Relaxed structures: AuCu6Ga

One point defect at a time was put into AuCu6Ga: Cu vacancy (site 1 of 2); Cu vacancy (site 2 of 2). The perfect cell has 24 atoms. Its lattice was held, and the atoms relaxed.

AuCu6Ga (P-6m2), relaxed in r2SCAN (VASP):
{"group": "P-6m2", "cell": {"a": 5.25, "c": 4.248}, "sites": [["Au", "1a", 0, 0, 0], ["Cu", "3j", 0.5012, 0.0024, 0], ["Cu", "3k", 0.3469, 0.1734, 0.5], ["Ga", "1d", "1/3", "2/3", 0.5]]}

AuCu6Ga (P-6m2), relaxed in PBEsol (VASP):
{"group": "P-6m2", "cell": {"a": 5.223, "c": 4.23}, "sites": [["Au", "1a", 0, 0, 0], ["Cu", "3j", 0.5016, 0.0031, 0], ["Cu", "3k", 0.3453, 0.1727, 0.5], ["Ga", "1d", "1/3", "2/3", 0.5]]}

A neutral Cu vacancy (site 1 of 2) in AuCu6Ga (P-6m2), 24-atom cell, relaxed in r2SCAN (VASP):
23
Lattice="2.6251 -4.5467 -4.2482 -5.2501 0 -4.2482 2.6251 4.5467 -4.2482" pbc="T T T"
Au -2.582 -4.475 -8.513
Au -0.041 -0.073 -8.479
Cu 2.624 0.006 -8.494
Cu 1.309 2.246 -8.497
Cu -1.318 2.271 -8.499
Cu -1.276 -3.765 -6.359
Cu 1.254 -3.746 -6.367
Cu -0.008 -1.594 -6.369
Ga -2.601 -1.526 -6.41
Cu -3.874 0.804 -6.376
Cu -1.379 0.787 -6.378
Cu 1.362 0.785 -6.382
Cu 3.902 0.779 -6.372
Cu -2.627 2.987 -6.386
Ga -0.004 3.033 -6.372
Cu 2.627 2.975 -6.363
Ga 2.646 -1.531 -6.335
Cu 2.614 0.015 -4.258
Cu -1.323 2.265 -4.256
Cu 1.294 -2.271 -4.238
Cu -2.623 0.014 -4.24
Au -0.009 0.005 -4.248
Cu 1.335 2.291 -4.248

A neutral Cu vacancy (site 1 of 2) in AuCu6Ga (P-6m2), 24-atom cell, relaxed in PBEsol (VASP):
23
Lattice="2.6115 -4.5233 -4.2302 -5.223 0 -4.2302 2.6115 4.5233 -4.2302" pbc="T T T"
Au -2.572 -4.454 -8.474
Cu 2.609 0.005 -8.456
Cu 1.301 2.234 -8.461
Cu -1.312 2.261 -8.465
Au -0.04 -0.069 -8.447
Ga -2.581 -1.521 -6.395
Cu -1.364 0.777 -6.351
Cu 1.349 0.774 -6.355
Cu -2.613 2.974 -6.358
Cu -1.271 -3.748 -6.333
Cu 1.256 -3.73 -6.339
Cu -0.006 -1.58 -6.344
Ga 2.638 -1.527 -6.295
Cu -3.858 0.795 -6.347
Cu 3.884 0.773 -6.345
Ga -0.003 3.017 -6.345
Cu 2.615 2.968 -6.335
Cu 1.277 -2.263 -4.219
Cu -2.611 0.022 -4.223
Au -0.009 0.005 -4.23
Cu 2.598 0.025 -4.241
Cu -1.325 2.25 -4.237
Cu 1.328 2.279 -4.229

A neutral Cu vacancy (site 2 of 2) in AuCu6Ga (P-6m2), 24-atom cell, relaxed in r2SCAN (VASP):
23
Lattice="2.6251 -4.5467 -4.2482 -5.2501 0 -4.2482 2.6251 4.5467 -4.2482" pbc="T T T"
Cu -1.303 -2.28 -8.495
Cu 1.293 -2.277 -8.484
Au -0.002 0.001 -8.496
Cu 2.618 0.019 -8.508
Cu -1.33 2.275 -8.502
Cu -1.228 -3.768 -6.386
Cu 0.024 -1.6 -6.358
Ga 2.602 -1.576 -6.361
Ga -2.609 -1.525 -6.372
Cu -3.846 0.799 -6.376
Cu -1.34 0.809 -6.36
Cu 1.348 0.77 -6.352
Cu 3.88 0.756 -6.385
Cu 2.635 2.932 -6.369
Cu -2.618 2.995 -6.393
Ga 0.041 3.081 -6.384
Cu -1.302 -2.278 -4.25
Cu 1.294 -2.268 -4.249
Cu -2.639 0.014 -4.247
Au -0.039 0.017 -4.182
Cu 2.615 0.015 -4.242
Cu 1.299 2.281 -4.248
Au -0.034 0.025 -0.067

A neutral Cu vacancy (site 2 of 2) in AuCu6Ga (P-6m2), 24-atom cell, relaxed in PBEsol (VASP):
23
Lattice="2.6115 -4.5233 -4.2302 -5.223 0 -4.2302 2.6115 4.5233 -4.2302" pbc="T T T"
Cu -1.293 -2.27 -8.46
Cu 1.283 -2.267 -8.45
Au -0.001 0.001 -8.46
Cu 2.604 0.022 -8.471
Cu -1.325 2.263 -8.463
Cu -1.23 -3.75 -6.359
Cu 3.864 0.745 -6.356
Cu -3.827 0.786 -6.35
Cu -2.608 2.983 -6.365
Ga 0.05 3.079 -6.356
Cu 0.021 -1.583 -6.332
Ga 2.582 -1.583 -6.335
Ga -2.593 -1.518 -6.345
Cu -1.325 0.805 -6.335
Cu 1.336 0.767 -6.326
Cu 2.629 2.921 -6.34
Cu -1.292 -2.268 -4.23
Cu 1.283 -2.259 -4.23
Cu -2.625 0.018 -4.231
Au -0.038 0.016 -4.164
Cu 2.601 0.016 -4.227
Cu 1.293 2.269 -4.23
Au -0.033 0.025 -0.066
